Relaxed structures: NbSSe

Superlattices of NbSSe and TaSSe were built with (0001) interfaces. Each has n planes of Nb and then n of Ta, and n was varied. Indices refer to the conventional cell of the ordered crystal (P-6m2). Each stands free: its atoms and lattice relaxed, so the two kinds of layer share one in-plane lattice. The two pure crystals are given unstrained, in the same structure.

TaNbS2Se2 (P3m1), 2 + 2 superlattice, relaxed in PBE+D3(BJ) (GPAW):
{"group": "P3m1", "cell": {"a": 3.36, "c": 23.925}, "sites": [["Nb", "1a", 0, 0, 0.7516], ["Nb", "1b", "1/3", "2/3", 0.501], ["S", "1c", "2/3", "1/3", 0.1842], ["S", "1c", "2/3", "1/3", 0.3134], ["S", "1c", "2/3", "1/3", 0.687], ["S", "1c", "2/3", "1/3", 0.8156], ["Se", "1a", 0, 0, 0.4298], ["Se", "1a", 0, 0, 0.5722], ["Se", "1b", "1/3", "2/3", 0.0701], ["Se", "1b", "1/3", "2/3", 0.9276], ["Ta", "1a", 0, 0, 0.2486], ["Ta", "1a", 0, 0, 0.9988]]}

TaNbS2Se2 (P3m1), 4 + 4 superlattice, relaxed in PBE+D3(BJ) (GPAW):
{"group": "P3m1", "cell": {"a": 3.357, "c": 47.921}, "sites": [["Nb", "1a", 0, 0, 0.5012], ["Nb", "1a", 0, 0, 0.6243], ["Nb", "1a", 0, 0, 0.8752], ["Nb", "1b", "1/3", "2/3", 0.7498], ["S", "1c", "2/3", "1/3", 0.0915], ["S", "1c", "2/3", "1/3", 0.156], ["S", "1c", "2/3", "1/3", 0.3444], ["S", "1c", "2/3", "1/3", 0.409], ["S", "1c", "2/3", "1/3", 0.5924], ["S", "1c", "2/3", "1/3", 0.6567], ["S", "1c", "2/3", "1/3", 0.8429], ["S", "1c", "2/3", "1/3", 0.9072], ["Se", "1a", 0, 0, 0.2146], ["Se", "1a", 0, 0, 0.2858], ["Se", "1a", 0, 0, 0.7142], ["Se", "1a", 0, 0, 0.7854], ["Se", "1b", "1/3", "2/3", 0.0345], ["Se", "1b", "1/3", "2/3", 0.4656], ["Se", "1b", "1/3", "2/3", 0.5367], ["Se", "1b", "1/3", "2/3", 0.9632], ["Ta", "1a", 0, 0, 0.1236], ["Ta", "1a", 0, 0, 0.3768], ["Ta", "1a", 0, 0, 0.9988], ["Ta", "1b", "1/3", "2/3", 0.2502]]}

TaSSe (P-6m2), relaxed in PBE+D3(BJ) (GPAW):
{"group": "P-6m2", "cell": {"a": 3.361, "c": 24.146}, "sites": [["S", "2i", "2/3", "1/3", 0.1845], ["S", "2i", "2/3", "1/3", 0.3125], ["Se", "2g", 0, 0, 0.0706], ["Se", "2h", "1/3", "2/3", 0.4293], ["Ta", "1b", 0, 0, 0.5], ["Ta", "1c", "1/3", "2/3", 0], ["Ta", "2h", "1/3", "2/3", 0.2483]]}
